Relaxed structures: Ba2F2BrCl

One point defect at a time was put into Ba2F2BrCl: F vacancy; H interstitial; Cu interstitial. The perfect cell has 24 atoms. Its lattice was held, and the atoms relaxed.

A neutral F vacancy in Ba2F2BrCl (P4mm), 24-atom cell, spin-polarized, relaxed in PBEsol (VASP):
{"group": "Imm2", "cell": {"a": 8.797, "b": 8.797, "c": 14.573}, "sites": [["Ba", "4c", 0.2469, 0.5, 0.8994], ["Ba", "4c", 0.2499, 0.5, 0.3998], ["Ba", "4d", 0, 0.2501, 0.0984], ["Ba", "4d", 0, 0.2539, 0.5999], ["Br", "4c", 0.2474, 0, 0.6755], ["Br", "4c", 0.2478, 0, 0.1772], ["Cl", "4d", 0, 0.247, 0.3273], ["Cl", "4d", 0, 0.249, 0.8256], ["F", "2a", 0, 0, 0.999], ["F", "2b", 0, 0.5, 0.4986], ["F", "2b", 0, 0.5, 0.9998], ["F", "8e", 0.2495, 0.2497, 0.4992]]}

A neutral H interstitial in Ba2F2BrCl (P4mm), 24-atom cell, spin-polarized, relaxed in PBEsol (VASP):
25
Lattice="0 0 8.7973 8.7973 0 0 -4.3986 7.2867 4.3986" pbc="T T T"
F 6.598 0.022 2.199
Br 0.066 2.554 2.199
Br 4.333 2.554 2.199
Ba 2.199 1.405 4.413
Ba 6.598 1.451 4.401
Cl 2.199 4.739 4.401
Cl -2.199 4.769 4.501
Br 0.012 2.579 6.598
Br 4.387 2.579 6.598
Ba 0.012 5.841 6.598
Ba 4.387 5.841 6.598
F -2.199 7.279 6.598
Cl -2.199 4.769 8.695
Ba 2.199 1.405 8.783
Ba 6.598 1.451 8.795
Cl 2.199 4.739 8.794
F 0.013 7.273 8.809
F 4.386 7.273 8.809
H -2.199 3.764 10.997
Ba 0.005 5.81 10.997
Ba 4.394 5.81 10.997
F -2.199 7.23 10.997
F 2.199 7.279 10.997
F 0.013 7.273 13.185
F 4.386 7.273 13.185

A neutral Cu interstitial in Ba2F2BrCl (P4mm), 24-atom cell, relaxed in PBEsol (VASP):
25
Lattice="0 0 8.7973 8.7973 0 0 -4.3986 7.2867 4.3986" pbc="T T T"
F 6.598 0.027 2.199
Br 0.165 2.587 2.199
Br 4.234 2.587 2.199
Ba 2.199 1.404 4.421
Ba 6.598 1.428 4.396
Cl 2.199 4.763 4.419
F 0.008 7.274 4.403
F 4.391 7.274 4.403
Cl -2.199 4.755 4.5
F 6.598 0.011 6.598
Br 0.007 2.569 6.598
Br 4.392 2.569 6.598
Ba 0.017 5.83 6.598
Ba 4.381 5.83 6.598
F -2.199 7.246 6.598
Cl -2.199 4.755 8.696
Ba 2.199 1.404 8.774
Ba 6.598 1.428 8.8
Cl 2.199 4.763 8.777
F 0.008 7.274 8.793
F 4.391 7.274 8.793
Cu -2.199 3.675 10.997
Ba 0.043 5.864 10.997
Ba 4.356 5.864 10.997
F -2.199 7.222 10.997
